Crystal record: Zr4Ta4SiGe3 (Amm2)

This crystal was modelled from ZrTaGe (I4/mmm) by replacing 25% of the Ge by Si in an ordered pattern.

r2SCAN: meta-GGA DFT (our DFT code), gave the structure
PBEsol: plane-wave DFT (our DFT code), relaxed for itself
PET-MAD-S 1.6: machine-learned potential, relaxed for itself
LDA: plane-wave DFT (VASP), at the r2SCAN geometry

Computing times, on virtual CPUs of a shared AMD EPYC server
Method | k-points | One run
r2SCAN (our DFT code) | 6×6×6 | 2.4 min on 1 CPU
PBEsol (our DFT code) | 6×6×6 | 84 s on 1 CPU
LDA (VASP) | 6×6×6 | not given
r2SCAN+D3(BJ)-ATM (our DFT code) | 6×6×6 | 84 s on 1 CPU
PET-MAD-S 1.6 | n/a | under 1 s on 1 CPU
One run is the wall time to compute the 12-atom cell from scratch, at fixed geometry with those k-points, plus any analysis of its bands, orbitals and charges, which differs between methods.

The density of states is a broadened average over interpolated bands, and can be 20% or more from the value at the Fermi level itself.

data_Zr4Ta4SiGe3
_symmetry_space_group_name_H-M 'Amm2'
_symmetry_Int_Tables_number 38
_cell_length_a 5.465
_cell_length_b 5.465
_cell_length_c 14.879
_cell_angle_alpha 90
_cell_angle_beta 90
_cell_angle_gamma 90
loop_
_atom_site_label
_atom_site_fract_x
_atom_site_fract_y
_atom_site_fract_z
Si1 0 0 0.6319
Ge1 0.5 0 0.1343
Ge2 0.5 0 0.8665
Ge3 0 0 0.3659
Zr1 0 0 0.8214
Zr2 0.5 0 0.3237
Zr3 0.5 0 0.6765
Zr4 0 0 0.1763
Ta1 0.2492 0.2509 0.0009

At 0 K, PET-MAD-S 1.6 finds it unstable, with imaginary vibration at the zone centre (down to 38i cm⁻¹).

Property | r2SCAN | PBEsol | PET-MAD-S 1.6 | LDA
Formation energy (eV/atom) | −0.733 | −0.722 | −0.721 | n/a
Volume per atom (Å³) | 18.51 | 18.09 | 18.58 | n/a
Density of states within 0.4 eV of E_F (states/eV per atom) | 0.47 | 0.51 | n/a | 0.53

It has no band gap in r2SCAN, and the states at the Fermi level are mainly Ta d and Zr d.